Orthorhombic TiPdSi4 from first principles

TiPdSi4 was modelled from TiNiSi4 (Amm2; itself made from TiSi2 by substitution) by replacing Ni by Pd.

VASP relaxed the cell in PBEsol, with PBE PAW potentials (Si, Ti_sv, Pd), a 450 eV cutoff, Gaussian smearing of 0.1 eV. A copy was also relaxed with the machine-learned potential SevenNet-l3i5.

Computing times, on virtual CPUs of a shared server
Method | k-points | One run
PBEsol (VASP) | 11×11×11 | 3.8 min on 2 CPUs
r2SCAN (VASP) | 11×11×11 | 13 min on 4 CPUs
SevenNet-l3i5 | n/a | under 1 s on 1 CPU
One run is the wall time to compute the 6-atom cell from scratch, at fixed geometry with those k-points, plus any analysis of its bands, orbitals and charges, which differs between methods.

A machine-learned potential finds that this structure, once disturbed, distorts and gains at least 73 meV per atom. The density of states is a broadened average over interpolated bands, and can be 20% or more from the value at the Fermi level itself.

The crystal is orthorhombic (Amm2). Its primitive cell in POSCAR format:
TiPdSi4
1.0
0 -3.6725 0
3.6236 0 0
0 1.8362 6.3975
Si Ti Pd
4 1 1
Direct
0.438 0.5 0.8761
0.5697 0 0.1394
0.7502 0.5 0.5003
0.2498 0 0.4996
0.1038 0.5 0.2077
0.8884 0 0.7769

Property | Method and value
Formation energy (eV/atom) | PBEsol gives −0.280, SevenNet-l3i5 gives −0.335
Volume per atom (Å³) | PBEsol gives 14.19, SevenNet-l3i5 gives 14.58
Density of states at E_F (states/eV per atom) | PBEsol gives 0.60

It has no band gap in PBEsol.

At 0 K, SevenNet-l3i5 finds it unstable, with imaginary vibration at the zone centre (down to 30i cm⁻¹).